Relaxed structures: Ba2AgAuBi2

One point defect at a time was put into Ba2AgAuBi2: Bi-on-Au antisite; Bi vacancy (next to 3 Ag). The perfect cell has 24 atoms. Its lattice was held, and the atoms relaxed.

Ba2AgAuBi2 (P-6m2), relaxed in SCAN (VASP):
{"group": "P-6m2", "cell": {"a": 4.905, "c": 9.401}, "sites": [["Ag", "1e", "2/3", "1/3", 0], ["Au", "1b", 0, 0, 0.5], ["Ba", "2h", "1/3", "2/3", 0.2517], ["Bi", "1a", 0, 0, 0], ["Bi", "1f", "2/3", "1/3", 0.5]]}

A neutral Bi-on-Au antisite in Ba2AgAuBi2 (P-6m2), 24-atom cell, relaxed in LDA (VASP):
{"group": "P-6m2", "cell": {"a": 9.705, "c": 9.026}, "sites": [["Ag", "1c", "1/3", "2/3", 0], ["Ag", "3j", 0.3321, 0.166, 0], ["Au", "3k", 0.0076, 0.5038, 0.5], ["Ba", "2i", "2/3", "1/3", 0.2344], ["Ba", "6n", 0.166, 0.3321, 0.2479], ["Bi", "1a", 0, 0, 0], ["Bi", "1b", 0, 0, 0.5], ["Bi", "1d", "1/3", "2/3", 0.5], ["Bi", "3j", 0.0026, 0.5013, 0], ["Bi", "3k", 0.3607, 0.1803, 0.5]]}

A neutral Bi vacancy (next to 3 Ag) in Ba2AgAuBi2 (P-6m2), 24-atom cell, relaxed in LDA (VASP):
{"group": "P-6m2", "cell": {"a": 9.705, "c": 9.026}, "sites": [["Ag", "1c", "1/3", "2/3", 0], ["Ag", "3j", 0.3251, 0.1626, 0], ["Au", "1b", 0, 0, 0.5], ["Au", "3k", 0.5004, 0.0007, 0.5], ["Ba", "2i", "2/3", "1/3", 0.2525], ["Ba", "6n", 0.1669, 0.3337, 0.2501], ["Bi", "1d", "1/3", "2/3", 0.5], ["Bi", "3j", 0.5003, 0.0007, 0], ["Bi", "3k", 0.3321, 0.166, 0.5]]}

A neutral Bi vacancy (next to 3 Ag) in Ba2AgAuBi2 (P-6m2), 24-atom cell, relaxed in SCAN (VASP):
{"group": "P-6m2", "cell": {"a": 9.809, "c": 9.401}, "sites": [["Ag", "1c", "1/3", "2/3", 0], ["Ag", "3j", 0.3245, 0.1622, 0], ["Au", "1b", 0, 0, 0.5], ["Au", "3k", 0.5003, 0.0006, 0.5], ["Ba", "2i", "2/3", "1/3", 0.2525], ["Ba", "6n", 0.167, 0.3341, 0.2502], ["Bi", "1d", "1/3", "2/3", 0.5], ["Bi", "3j", 0.5004, 0.0007, 0], ["Bi", "3k", 0.332, 0.166, 0.5]]}
